Relaxed structures: ZnSnSi2O7

In ZnSnSi2O7, one Zn atom in 4 was replaced by Al, Ga or Cd. All runs used one cell of 44 atoms, in which the atoms and the lattice relaxed.

ZnSnSi2O7 (C2/c), relaxed in HSE06:
{"group": "C2/c", "cell": {"a": 6.482, "b": 8.383, "c": 9.393, "beta": 103.65}, "sites": [["O", "4b", 0, 0.5, 0], ["O", "8f", 0.1036, 0.0009, 0.39], ["O", "8f", 0.2233, 0.337, 0.8579], ["O", "8f", 0.2416, 0.3431, 0.355], ["Si", "8f", 0.2218, 0.4992, 0.9533], ["Sn", "4e", 0, 0.1838, 0.75], ["Zn", "4e", 0, 0.1983, 0.25]]}

ZnSnSi2O7 (C2/c), relaxed in r2SCAN+rVV10:
{"group": "C2/c", "cell": {"a": 6.474, "b": 8.334, "c": 9.369, "beta": 103.55}, "sites": [["O", "4b", 0, 0.5, 0], ["O", "8f", 0.103, 0.0019, 0.389], ["O", "8f", 0.2266, 0.337, 0.8588], ["O", "8f", 0.2421, 0.3406, 0.3563], ["Si", "8f", 0.2228, 0.4997, 0.4542], ["Sn", "4e", 0, 0.1854, 0.75], ["Zn", "4e", 0, 0.1985, 0.25]]}

Al substituting for Zn in ZnSnSi2O7 (C2/c), 1 in 4, spin-polarized, relaxed in HSE06:
{"group": "C2", "cell": {"a": 18.297, "b": 8.318, "c": 6.528, "beta": 96.64}, "sites": [["Al", "2b", 0, 0.1881, 0.5], ["O", "4c", 0.0508, 0.6547, 0.3262], ["O", "4c", 0.0535, 0.3334, 0.3577], ["O", "4c", 0.0536, 0.8427, 0.8074], ["O", "4c", 0.0571, 0.1633, 0.7603], ["O", "4c", 0.0659, 0.0023, 0.4409], ["O", "4c", 0.0704, 0.4945, 0.975], ["O", "4c", 0.1186, 0.0413, 0.1009], ["O", "4c", 0.1267, 0.5308, 0.6351], ["O", "4c", 0.1787, 0.4898, 0.2951], ["O", "4c", 0.1826, 0.9875, 0.7751], ["O", "4c", 0.1884, 0.8407, 0.3787], ["O", "4c", 0.1936, 0.3317, 0.9083], ["O", "4c", 0.1989, 0.1572, 0.4297], ["O", "4c", 0.1994, 0.652, 0.9566], ["Si", "4c", 0.1011, 0.4969, 0.396], ["Si", "4c", 0.102, 0.0056, 0.8558], ["Si", "4c", 0.1448, 0.0077, 0.3429], ["Si", "4c", 0.1478, 0.4995, 0.8755], ["Sn", "2a", 0, 0.3017, 0], ["Sn", "2b", 0, 0.8086, 0.5], ["Sn", "4c", 0.2492, 0.6773, 0.2603], ["Zn", "2a", 0, 0.6917, 0], ["Zn", "4c", 0.2442, 0.2961, 0.2215]]}

Al substituting for Zn in ZnSnSi2O7 (C2/c), 1 in 4, spin-polarized, relaxed in PBEsol:
{"group": "C2", "cell": {"a": 18.358, "b": 8.328, "c": 6.517, "beta": 96.71}, "sites": [["Al", "2b", 0, 0.1871, 0.5], ["O", "4c", 0.051, 0.6552, 0.3208], ["O", "4c", 0.0536, 0.3314, 0.356], ["O", "4c", 0.0538, 0.8406, 0.8092], ["O", "4c", 0.0574, 0.1641, 0.7612], ["O", "4c", 0.0656, 0.003, 0.4429], ["O", "4c", 0.0704, 0.4961, 0.9785], ["O", "4c", 0.1186, 0.0418, 0.1018], ["O", "4c", 0.1257, 0.5315, 0.6338], ["O", "4c", 0.1793, 0.4884, 0.2934], ["O", "4c", 0.1828, 0.986, 0.773], ["O", "4c", 0.1881, 0.8394, 0.3847], ["O", "4c", 0.1933, 0.3319, 0.9106], ["O", "4c", 0.1988, 0.1594, 0.4292], ["O", "4c", 0.1991, 0.655, 0.9546], ["Si", "4c", 0.1011, 0.4962, 0.3925], ["Si", "4c", 0.1022, 0.0045, 0.8556], ["Si", "4c", 0.1449, 0.0076, 0.3453], ["Si", "4c", 0.1475, 0.5006, 0.876], ["Sn", "2a", 0, 0.2997, 0], ["Sn", "2b", 0, 0.8064, 0.5], ["Sn", "4c", 0.2493, 0.6785, 0.2601], ["Zn", "2a", 0, 0.6915, 0], ["Zn", "4c", 0.2443, 0.2965, 0.2225]]}

Al substituting for Zn in ZnSnSi2O7 (C2/c), 1 in 4, spin-polarized, relaxed in r2SCAN:
{"group": "C2", "cell": {"a": 18.293, "b": 8.3, "c": 6.534, "beta": 96.71}, "sites": [["Al", "2b", 0, 0.1875, 0.5], ["O", "4c", 0.0509, 0.6544, 0.3234], ["O", "4c", 0.0536, 0.3325, 0.3573], ["O", "4c", 0.0539, 0.8421, 0.8087], ["O", "4c", 0.0581, 0.1638, 0.7592], ["O", "4c", 0.0655, 0.0024, 0.4397], ["O", "4c", 0.0701, 0.4948, 0.9744], ["O", "4c", 0.1193, 0.0419, 0.1011], ["O", "4c", 0.1264, 0.5319, 0.6343], ["O", "4c", 0.1789, 0.4886, 0.2948], ["O", "4c", 0.1829, 0.9862, 0.775], ["O", "4c", 0.1881, 0.8402, 0.3816], ["O", "4c", 0.1935, 0.3324, 0.9088], ["O", "4c", 0.1987, 0.1582, 0.4298], ["O", "4c", 0.1989, 0.6537, 0.9561], ["Si", "4c", 0.1013, 0.4964, 0.3952], ["Si", "4c", 0.1024, 0.0053, 0.8565], ["Si", "4c", 0.1447, 0.0078, 0.3434], ["Si", "4c", 0.1475, 0.5003, 0.8748], ["Sn", "2a", 0, 0.3004, 0], ["Sn", "2b", 0, 0.8073, 0.5], ["Sn", "4c", 0.2492, 0.6778, 0.2602], ["Zn", "2a", 0, 0.6919, 0], ["Zn", "4c", 0.2443, 0.2957, 0.2221]]}

Al substituting for Zn in ZnSnSi2O7 (C2/c), 1 in 4, spin-polarized, relaxed in r2SCAN+rVV10:
{"group": "C2", "cell": {"a": 18.263, "b": 8.27, "c": 6.517, "beta": 96.82}, "sites": [["Al", "2b", 0, 0.1872, 0.5], ["O", "4c", 0.0509, 0.6546, 0.3213], ["O", "4c", 0.0535, 0.3318, 0.3561], ["O", "4c", 0.0541, 0.8415, 0.809], ["O", "4c", 0.0588, 0.1647, 0.7591], ["O", "4c", 0.0652, 0.0024, 0.4393], ["O", "4c", 0.07, 0.4942, 0.9749], ["O", "4c", 0.1197, 0.0422, 0.1016], ["O", "4c", 0.126, 0.5327, 0.6337], ["O", "4c", 0.179, 0.4881, 0.2947], ["O", "4c", 0.183, 0.9859, 0.7747], ["O", "4c", 0.188, 0.8396, 0.3844], ["O", "4c", 0.1937, 0.3327, 0.9089], ["O", "4c", 0.1984, 0.6549, 0.956], ["O", "4c", 0.1986, 0.1589, 0.4307], ["Si", "4c", 0.1013, 0.4961, 0.3939], ["Si", "4c", 0.1027, 0.0052, 0.8566], ["Si", "4c", 0.1446, 0.0078, 0.3446], ["Si", "4c", 0.1472, 0.5004, 0.8748], ["Sn", "2a", 0, 0.2991, 0], ["Sn", "2b", 0, 0.8064, 0.5], ["Sn", "4c", 0.2492, 0.6783, 0.2601], ["Zn", "2a", 0, 0.6922, 0], ["Zn", "4c", 0.2447, 0.2952, 0.2237]]}

Ga substituting for Zn in ZnSnSi2O7 (C2/c), 1 in 4, spin-polarized, relaxed in HSE06:
{"group": "C2", "cell": {"a": 18.349, "b": 8.358, "c": 6.54, "beta": 96.8}, "sites": [["Ga", "2b", 0, 0.1914, 0.5], ["O", "4c", 0.0519, 0.6574, 0.3277], ["O", "4c", 0.0535, 0.8427, 0.8076], ["O", "4c", 0.0539, 0.3382, 0.3457], ["O", "4c", 0.0586, 0.1635, 0.7674], ["O", "4c", 0.0678, 0.997, 0.443], ["O", "4c", 0.0705, 0.498, 0.9731], ["O", "4c", 0.1197, 0.036, 0.1029], ["O", "4c", 0.1269, 0.5246, 0.6338], ["O", "4c", 0.1792, 0.4928, 0.2932], ["O", "4c", 0.1827, 0.9869, 0.7763], ["O", "4c", 0.1912, 0.8404, 0.3814], ["O", "4c", 0.1934, 0.3322, 0.9118], ["O", "4c", 0.1982, 0.1566, 0.4313], ["O", "4c", 0.1999, 0.6518, 0.9532], ["Si", "4c", 0.102, 0.4999, 0.3932], ["Si", "4c", 0.1025, 0.0036, 0.858], ["Si", "4c", 0.146, 0.0048, 0.3447], ["Si", "4c", 0.148, 0.4996, 0.8753], ["Sn", "2a", 0, 0.3057, 0], ["Sn", "2b", 0, 0.8092, 0.5], ["Sn", "4c", 0.2497, 0.1777, 0.7428], ["Zn", "2a", 0, 0.6933, 0], ["Zn", "4c", 0.2439, 0.2964, 0.2253]]}

Ga substituting for Zn in ZnSnSi2O7 (C2/c), 1 in 4, spin-polarized, relaxed in PBEsol:
{"group": "C2", "cell": {"a": 18.41, "b": 8.365, "c": 6.525, "beta": 96.85}, "sites": [["Ga", "2b", 0, 0.1905, 0.5], ["O", "4c", 0.0521, 0.6578, 0.3224], ["O", "4c", 0.0535, 0.8404, 0.8092], ["O", "4c", 0.0543, 0.3356, 0.3438], ["O", "4c", 0.0586, 0.1646, 0.7693], ["O", "4c", 0.0676, 0.9978, 0.4465], ["O", "4c", 0.0705, 0.4996, 0.9766], ["O", "4c", 0.1196, 0.0357, 0.1042], ["O", "4c", 0.126, 0.5251, 0.6328], ["O", "4c", 0.1799, 0.4914, 0.2913], ["O", "4c", 0.1828, 0.9858, 0.7747], ["O", "4c", 0.191, 0.8393, 0.3883], ["O", "4c", 0.1932, 0.3324, 0.9148], ["O", "4c", 0.1981, 0.159, 0.4309], ["O", "4c", 0.1996, 0.6551, 0.9512], ["Si", "4c", 0.1021, 0.4992, 0.3899], ["Si", "4c", 0.1025, 0.0025, 0.8578], ["Si", "4c", 0.1462, 0.0048, 0.3474], ["Si", "4c", 0.1477, 0.5007, 0.8763], ["Sn", "2a", 0, 0.3037, 0], ["Sn", "2b", 0, 0.807, 0.5], ["Sn", "4c", 0.2495, 0.1792, 0.7432], ["Zn", "2a", 0, 0.693, 0], ["Zn", "4c", 0.2444, 0.2969, 0.2273]]}

Ga substituting for Zn in ZnSnSi2O7 (C2/c), 1 in 4, spin-polarized, relaxed in r2SCAN:
{"group": "C2", "cell": {"a": 18.344, "b": 8.336, "c": 6.545, "beta": 96.86}, "sites": [["Ga", "2b", 0, 0.1907, 0.5], ["O", "4c", 0.052, 0.6571, 0.3248], ["O", "4c", 0.0537, 0.842, 0.8087], ["O", "4c", 0.054, 0.3369, 0.3451], ["O", "4c", 0.0597, 0.1644, 0.7667], ["O", "4c", 0.0674, 0.9974, 0.4422], ["O", "4c", 0.0702, 0.498, 0.9728], ["O", "4c", 0.1203, 0.0364, 0.1032], ["O", "4c", 0.1265, 0.5256, 0.6332], ["O", "4c", 0.1795, 0.4916, 0.2932], ["O", "4c", 0.183, 0.9858, 0.7763], ["O", "4c", 0.1908, 0.84, 0.3846], ["O", "4c", 0.1934, 0.3328, 0.9128], ["O", "4c", 0.198, 0.1578, 0.4314], ["O", "4c", 0.1993, 0.6536, 0.9527], ["Si", "4c", 0.1022, 0.4993, 0.3925], ["Si", "4c", 0.1029, 0.0034, 0.8586], ["Si", "4c", 0.1459, 0.0052, 0.3452], ["Si", "4c", 0.1476, 0.5003, 0.8748], ["Sn", "2a", 0, 0.304, 0], ["Sn", "2b", 0, 0.8079, 0.5], ["Sn", "4c", 0.2497, 0.1784, 0.7428], ["Zn", "2a", 0, 0.6933, 0], ["Zn", "4c", 0.2442, 0.2961, 0.2262]]}

Ga substituting for Zn in ZnSnSi2O7 (C2/c), 1 in 4, spin-polarized, relaxed in r2SCAN+rVV10:
{"group": "C2", "cell": {"a": 18.313, "b": 8.305, "c": 6.528, "beta": 96.98}, "sites": [["Ga", "2b", 0, 0.1904, 0.5], ["O", "4c", 0.0519, 0.6573, 0.3227], ["O", "4c", 0.0539, 0.8415, 0.8089], ["O", "4c", 0.0541, 0.336, 0.3442], ["O", "4c", 0.0603, 0.1653, 0.7658], ["O", "4c", 0.0671, 0.9973, 0.442], ["O", "4c", 0.07, 0.4972, 0.9732], ["O", "4c", 0.1205, 0.0372, 0.1035], ["O", "4c", 0.126, 0.5266, 0.6327], ["O", "4c", 0.1797, 0.4912, 0.2931], ["O", "4c", 0.1832, 0.9854, 0.7762], ["O", "4c", 0.1907, 0.8395, 0.3869], ["O", "4c", 0.1936, 0.333, 0.9129], ["O", "4c", 0.1979, 0.1586, 0.4323], ["O", "4c", 0.1988, 0.6548, 0.9528], ["Si", "4c", 0.1022, 0.499, 0.3913], ["Si", "4c", 0.1031, 0.0033, 0.8585], ["Si", "4c", 0.1458, 0.0053, 0.3462], ["Si", "4c", 0.1473, 0.5004, 0.8749], ["Sn", "2a", 0, 0.3025, 0], ["Sn", "2b", 0, 0.8069, 0.5], ["Sn", "4c", 0.2497, 0.1789, 0.743], ["Zn", "2a", 0, 0.6936, 0], ["Zn", "4c", 0.2447, 0.2956, 0.2278]]}

Cd substituting for Zn in ZnSnSi2O7 (C2/c), 1 in 4, relaxed in HSE06:
{"group": "C2", "cell": {"a": 18.392, "b": 8.447, "c": 6.541, "beta": 96.89}, "sites": [["Cd", "2b", 0, 0.204, 0.5], ["O", "4c", 0.0513, 0.8453, 0.8116], ["O", "4c", 0.0548, 0.1634, 0.844], ["O", "4c", 0.0549, 0.6634, 0.3329], ["O", "4c", 0.0569, 0.3494, 0.2938], ["O", "4c", 0.0696, 0.5068, 0.9547], ["O", "4c", 0.0723, 0.9897, 0.4662], ["O", "4c", 0.1267, 0.4932, 0.6198], ["O", "4c", 0.1267, 0.9899, 0.1271], ["O", "4c", 0.1791, 0.0005, 0.7865], ["O", "4c", 0.1818, 0.5046, 0.28], ["O", "4c", 0.1955, 0.339, 0.9207], ["O", "4c", 0.196, 0.1543, 0.4394], ["O", "4c", 0.1987, 0.6568, 0.9329], ["O", "4c", 0.1999, 0.836, 0.422], ["Si", "4c", 0.1015, 0.9999, 0.8849], ["Si", "4c", 0.1042, 0.5048, 0.376], ["Si", "4c", 0.1487, 0.5011, 0.8653], ["Si", "4c", 0.1498, 0.9938, 0.3707], ["Sn", "2a", 0, 0.3229, 0], ["Sn", "2b", 0, 0.8136, 0.5], ["Sn", "4c", 0.2475, 0.1851, 0.7523], ["Zn", "2a", 0, 0.7014, 0], ["Zn", "4c", 0.2495, 0.302, 0.2534]]}

Cd substituting for Zn in ZnSnSi2O7 (C2/c), 1 in 4, relaxed in PBEsol:
{"group": "C2", "cell": {"a": 18.475, "b": 8.447, "c": 6.519, "beta": 97.05}, "sites": [["Cd", "2b", 0, 0.2048, 0.5], ["O", "4c", 0.0517, 0.8425, 0.8124], ["O", "4c", 0.0552, 0.6639, 0.329], ["O", "4c", 0.0553, 0.1639, 0.841], ["O", "4c", 0.0579, 0.3462, 0.2943], ["O", "4c", 0.069, 0.5086, 0.9559], ["O", "4c", 0.0719, 0.9913, 0.4687], ["O", "4c", 0.1272, 0.9884, 0.1273], ["O", "4c", 0.1274, 0.4922, 0.6202], ["O", "4c", 0.1794, 0.9992, 0.7837], ["O", "4c", 0.182, 0.5037, 0.2766], ["O", "4c", 0.1953, 0.3385, 0.9264], ["O", "4c", 0.1955, 0.1573, 0.4383], ["O", "4c", 0.1984, 0.6598, 0.9324], ["O", "4c", 0.1997, 0.8355, 0.4272], ["Si", "4c", 0.1018, 0.9991, 0.883], ["Si", "4c", 0.1046, 0.5043, 0.3743], ["Si", "4c", 0.1486, 0.5019, 0.8682], ["Si", "4c", 0.1496, 0.9944, 0.3733], ["Sn", "2a", 0, 0.3219, 0], ["Sn", "2b", 0, 0.8124, 0.5], ["Sn", "4c", 0.2474, 0.1869, 0.7523], ["Zn", "2a", 0, 0.7013, 0], ["Zn", "4c", 0.2493, 0.3023, 0.2529]]}

Cd substituting for Zn in ZnSnSi2O7 (C2/c), 1 in 4, relaxed in r2SCAN:
{"group": "C2", "cell": {"a": 18.389, "b": 8.425, "c": 6.548, "beta": 96.96}, "sites": [["Cd", "2b", 0, 0.2051, 0.5], ["O", "4c", 0.0516, 0.8438, 0.8118], ["O", "4c", 0.055, 0.1632, 0.8427], ["O", "4c", 0.0553, 0.663, 0.332], ["O", "4c", 0.0579, 0.3476, 0.2928], ["O", "4c", 0.0692, 0.5081, 0.9537], ["O", "4c", 0.0721, 0.9903, 0.4661], ["O", "4c", 0.1268, 0.9893, 0.1271], ["O", "4c", 0.1269, 0.4912, 0.6198], ["O", "4c", 0.1792, 0.9998, 0.7865], ["O", "4c", 0.1822, 0.5045, 0.28], ["O", "4c", 0.1952, 0.3392, 0.9237], ["O", "4c", 0.1955, 0.1561, 0.4388], ["O", "4c", 0.1984, 0.6583, 0.932], ["O", "4c", 0.1998, 0.8365, 0.4237], ["Si", "4c", 0.1017, 0.9991, 0.8849], ["Si", "4c", 0.1047, 0.504, 0.3759], ["Si", "4c", 0.1484, 0.5018, 0.8653], ["Si", "4c", 0.1495, 0.9946, 0.3706], ["Sn", "2a", 0, 0.3223, 0], ["Sn", "2b", 0, 0.8128, 0.5], ["Sn", "4c", 0.2473, 0.1863, 0.7524], ["Zn", "2a", 0, 0.7015, 0], ["Zn", "4c", 0.2494, 0.3024, 0.2532]]}

Cd substituting for Zn in ZnSnSi2O7 (C2/c), 1 in 4, relaxed in r2SCAN+rVV10:
{"group": "C2", "cell": {"a": 18.361, "b": 8.393, "c": 6.533, "beta": 97.07}, "sites": [["Cd", "2b", 0, 0.2062, 0.5], ["O", "4c", 0.0518, 0.8428, 0.8114], ["O", "4c", 0.0552, 0.1634, 0.8419], ["O", "4c", 0.0554, 0.6629, 0.3314], ["O", "4c", 0.0584, 0.3462, 0.2921], ["O", "4c", 0.0689, 0.5085, 0.9535], ["O", "4c", 0.0718, 0.9908, 0.4663], ["O", "4c", 0.1269, 0.9887, 0.127], ["O", "4c", 0.1271, 0.4901, 0.6199], ["O", "4c", 0.1794, 0.9998, 0.7861], ["O", "4c", 0.1824, 0.5046, 0.2797], ["O", "4c", 0.1951, 0.339, 0.9255], ["O", "4c", 0.1952, 0.1573, 0.439], ["O", "4c", 0.1981, 0.6593, 0.9323], ["O", "4c", 0.1997, 0.8365, 0.4249], ["Si", "4c", 0.1019, 0.9988, 0.8842], ["Si", "4c", 0.105, 0.5035, 0.3755], ["Si", "4c", 0.1482, 0.502, 0.8661], ["Si", "4c", 0.1493, 0.995, 0.3712], ["Sn", "2a", 0, 0.3217, 0], ["Sn", "2b", 0, 0.8122, 0.5], ["Sn", "4c", 0.2473, 0.1873, 0.7525], ["Zn", "2a", 0, 0.7018, 0], ["Zn", "4c", 0.2493, 0.3023, 0.2531]]}
